Relaxed structures: Sr2PdZn

Films of Sr2PdZn with (11-20) faces were cut to different thicknesses. Each has the bulk's composition, and bare surfaces. The in-plane lattice was held at the bulk's, and all atoms relaxed.

The (11-20) surface of Sr2PdZn (R3m), 4.4 Å film, relaxed in r2SCAN:
8
Lattice="8.2888 0.0494 0 -2.4076 7.2796 0 0 0 15.1989" pbc="T T F"
Zn 4.159 5.984 6.077
Sr 3.323 2.075 6.571
Sr 7.156 3.38 6.565
Pd 5.903 0.738 7.329
Pd 4.699 4.378 7.87
Sr 2.119 5.715 8.628
Sr 5.952 7.019 8.634
Zn 5.362 2.344 9.122

The (11-20) surface of Sr2PdZn (R3m), 4.4 Å film, relaxed in PBEsol:
8
Lattice="8.0884 0.0013 0 -2.3914 7.2306 0 0 0 15.1989" pbc="T T F"
Zn 4.038 5.836 6.088
Sr 3.21 2.074 6.583
Sr 6.965 3.354 6.585
Pd 5.761 0.691 7.248
Pd 4.565 4.306 7.951
Sr 2.014 5.689 8.616
Sr 5.769 6.969 8.614
Zn 5.234 2.221 9.111

The (11-20) surface of Sr2PdZn (R3m), 6.6 Å film, relaxed in r2SCAN:
12
Lattice="8.2888 0.0494 0 -2.4076 7.2796 0 0 0 17.3977" pbc="T T F"
Sr 7.056 3.605 6.549
Zn 4.31 5.535 6.49
Pd 5.936 0.624 6.622
Sr 3.247 2.357 6.565
Sr 8.236 0.101 8.699
Zn 5.503 1.85 8.699
Pd 4.777 4.291 8.699
Sr 2.006 6.047 8.699
Pd 5.936 0.624 10.776
Sr 3.247 2.357 10.833
Sr 7.056 3.605 10.849
Zn 4.31 5.535 10.908

The (11-20) surface of Sr2PdZn (R3m), 6.6 Å film, relaxed in PBEsol:
12
Lattice="8.0884 0.0013 0 -2.3914 7.2306 0 0 0 17.3977" pbc="T T F"
Zn 4.165 5.461 6.489
Pd 5.793 0.594 6.624
Sr 3.147 2.302 6.589
Sr 6.879 3.539 6.574
Sr 8.036 0.048 8.699
Zn 5.365 1.806 8.699
Pd 4.634 4.225 8.699
Sr 1.922 5.991 8.699
Pd 5.793 0.594 10.774
Sr 3.147 2.302 10.808
Sr 6.879 3.539 10.823
Zn 4.165 5.461 10.908

The (11-20) surface of Sr2PdZn (R3m), 8.8 Å film, relaxed in r2SCAN:
16
Lattice="8.2888 0.0494 0 -2.4076 7.2796 0 0 0 19.5966" pbc="T T F"
Zn 4.282 5.571 6.432
Sr 3.28 2.316 6.565
Sr 7.063 3.577 6.559
Pd 5.932 0.663 6.705
Pd 4.757 4.271 8.543
Sr 8.26 0.08 8.666
Sr 1.982 6.046 8.666
Zn 5.523 1.829 8.83
Zn 4.319 5.469 10.767
Sr 3.186 2.407 10.93
Sr 7.056 3.72 10.93
Pd 5.961 0.631 11.053
Pd 4.728 4.303 12.892
Sr 2.076 5.956 13.032
Sr 5.86 7.217 13.038
Zn 5.486 1.931 13.164

The (11-20) surface of Sr2PdZn (R3m), 8.8 Å film, relaxed in PBEsol:
16
Lattice="8.0884 0.0013 0 -2.3914 7.2306 0 0 0 19.5966" pbc="T T F"
Zn 4.143 5.5 6.427
Sr 3.177 2.266 6.605
Sr 6.885 3.508 6.6
Pd 5.785 0.631 6.716
Pd 4.617 4.205 8.538
Sr 8.062 0.029 8.673
Sr 1.898 5.986 8.675
Zn 5.381 1.782 8.844
Zn 4.185 5.397 10.752
Sr 3.094 2.371 10.922
Sr 6.866 3.644 10.923
Pd 5.813 0.59 11.058
Pd 4.59 4.246 12.88
Sr 1.981 5.881 12.992
Sr 5.69 7.123 12.996
Zn 5.339 1.885 13.17
